Crystal record: CsKGe2Bi2 (P3m1)

CsKGe2Bi2 was built from CsKPb2As2 (P3m1) by replacing Pb by Ge, then replacing As by Bi.

Method
We optimised the atoms and lattice with plane-wave r2SCAN in VASP, keeping the symmetry. For comparison we relaxed it with PBEsol (GPAW), the machine-learned potential PET-OMat-S and LAK (VASP).

Computing times, on virtual CPUs of a shared Intel Xeon server
Method | k-points | One run
r2SCAN (VASP) | 7×7×2 | not given
PBEsol (GPAW) | 7×7×2 | 60 s on 2 CPUs
LAK (VASP) | 7×7×2 | not given
PET-OMat-S | n/a | under 1 s on 1 CPU
One run is the wall time to compute the 6-atom cell from scratch, at fixed geometry with those k-points, plus any analysis of its bands, orbitals and charges, which differs between methods.

Properties
Formation energy (eV/atom): r2SCAN gives −0.235, PBEsol gives −0.180, PET-OMat-S gives −0.150
Volume per atom (Å³): r2SCAN gives 36.46, PBEsol gives 35.34, PET-OMat-S gives 37.84, LAK gives 38.79
Bulk modulus (GPa): PBEsol gives 25, PET-OMat-S gives 19
Shear modulus (GPa): PBEsol gives 14, PET-OMat-S gives 10
Debye temperature from elasticity (K): PBEsol gives 158, PET-OMat-S gives 135
Highest TO phonon at Γ (cm⁻¹): PBEsol gives 188, PET-OMat-S gives 167

Stability
At 0 K, PBEsol finds no imaginary vibration at the zone centre.

Structure
The crystal is trigonal (P3m1). Its primitive cell in fractional coordinates:
a, b, c = 4.318, 4.318, 13.548 Å; α, β, γ = 90°, 90°, 120°
K 0.3333 0.6667 0.4726
Bi 0 0 0.671
Bi 0.3333 0.6667 0.1961
Cs 0 0 0.9723
Ge 0.6667 0.3333 0.2961
Ge 0.6667 0.3333 0.7705